Computed properties of PtCu2Al2 (P3m1)

The starting structure is that of Cu2Al3 (P-3m1), with 1/3 of the Al replaced by Pt in one ordered arrangement.

We optimised the atoms and lattice with plane-wave r2SCAN in our DFT code, keeping the symmetry. For comparison we relaxed it with PBEsol (our DFT code), the machine-learned potential PET-MAD-S 1.6 and AM05 (VASP).

Computing times, on virtual CPUs of a shared AMD EPYC server
Method | k-points | One run
r2SCAN (our DFT code) | 11×11×8 | 64 s on 1 CPU
r2SCAN (VASP) | 11×11×8 | not given
PBEsol (our DFT code) | 11×11×8 | 42 s on 1 CPU
AM05 (VASP) | 11×11×8 | not given
MS2 (VASP) | 11×11×8 | not given
TASK (VASP) | 11×11×8 | not given
HSE06 (our DFT code) | 9×9×7 | 64 s on 4 CPUs
PET-MAD-S 1.6 | n/a | 1.4 s on 1 CPU
One run is the wall time to compute the 5-atom cell from scratch, at fixed geometry with those k-points, plus any analysis of its bands, orbitals and charges, which differs between methods.

The density of states is a broadened average over interpolated bands, and can be 20% or more from the value at the Fermi level itself.

{"space_group": "P3m1 (No. 156)", "abc_angstrom": [4.066, 4.066, 5.12], "angles": [90, 90, 120], "sites": [["Al", "1c", 0.6667, 0.3333, 0.8334], ["Al", "1a", 0, 0, 0.4206], ["Cu", "1a", 0, 0, 0.9431], ["Cu", "1b", 0.3333, 0.6667, 0.1534], ["Pt", "1b", 0.3333, 0.6667, 0.6495]]}

Formation energy (eV/atom): r2SCAN gives −0.492, PBEsol gives −0.455, PET-MAD-S 1.6 gives −0.490, AM05 gives −0.433
Volume per atom (Å³): r2SCAN gives 14.66, PBEsol gives 14.52, PET-MAD-S 1.6 gives 14.68, AM05 gives 14.50
Bulk modulus (GPa): PBEsol gives 140, PET-MAD-S 1.6 gives 128
Density of states at E_F (states/eV per atom): r2SCAN gives 0.30, PBEsol gives 0.32, AM05 gives 0.32
Shear modulus (GPa): PBEsol gives 57, PET-MAD-S 1.6 gives 52
Debye temperature from elasticity (K): PBEsol gives 352, PET-MAD-S 1.6 gives 337
Highest phonon at Γ (cm⁻¹): PBEsol gives 364, PET-MAD-S 1.6 gives 363

It has no band gap in r2SCAN. It has none in HSE06 either. The force field EAM has no result, as it relaxes the crystal to another structure.

At 0 K, PBEsol finds no imaginary vibration at the zone centre.